Trigonal HgHfCO from first principles

This crystal was modelled from HgZrCO (P3m1; itself made from InN by substitution) by replacing Zr by Hf.

VASP relaxed the cell in PBEsol, with PBE PAW potentials (C, O, Hf_pv, Hg), a 520 eV cutoff, Gaussian smearing of 0.02 eV. That geometry also served for the hybrid HSE06@PBE (GPAW). A copy was also relaxed with the machine-learned potential MACE-MPA-0.

Computing times, on virtual CPUs of a shared server
Method | k-points | One run
PBEsol (VASP) | 9×9×5 | not given
mBJ (VASP) | 9×9×5 | not given
HSE06@PBE (GPAW) | 5×5×3 | 1.7 min on 2 CPUs
MACE-MPA-0 | n/a | under 1 s on 1 CPU
One run is the wall time to compute the 4-atom cell from scratch, at fixed geometry with those k-points, plus any analysis of its bands, orbitals and charges, which differs between methods.

A machine-learned potential finds that this structure, once disturbed, distorts and gains at least 38 meV per atom. The HSE06@PBE k-mesh misses a band edge, which was reached by a step of 0.23 eV along the PBEsol bands. Spin-orbit coupling is left out of the properties listed below, though the crystal holds Hg. The formation energy's elemental references include diamond-cubic C.

Method | Band gap (eV) | Formation energy (eV/atom) | Volume per atom (Å³) | Bulk modulus (GPa)
PBEsol | 0.08 | −0.594 | 16.70 | n/a
HSE06@PBE | 0.96 | n/a | n/a | n/a
MACE-MPA-0 | n/a | −0.640 | 16.73 | 118

mBJ in the program VASP disagrees on the band gap, giving 1.30 eV.

At 0 K, PBEsol finds it unstable, with imaginary vibration at the zone centre (down to 36i cm⁻¹).

data_HgHfCO
_symmetry_space_group_name_H-M 'P3m1'
_symmetry_Int_Tables_number 156
_cell_length_a 3.603
_cell_length_b 3.603
_cell_length_c 5.944
_cell_angle_alpha 90
_cell_angle_beta 90
_cell_angle_gamma 120
loop_
_atom_site_label
_atom_site_fract_x
_atom_site_fract_y
_atom_site_fract_z
C1 0 0 0.3974
O1 0.3333 0.6667 0.8234
Hf1 0.3333 0.6667 0.4989
Hg1 0 0 0.0403

Hf has 3 C at 2.17 and 1 O at 1.93 Å; Hg has 1 C at 2.12 and 3 O at 2.45 Å.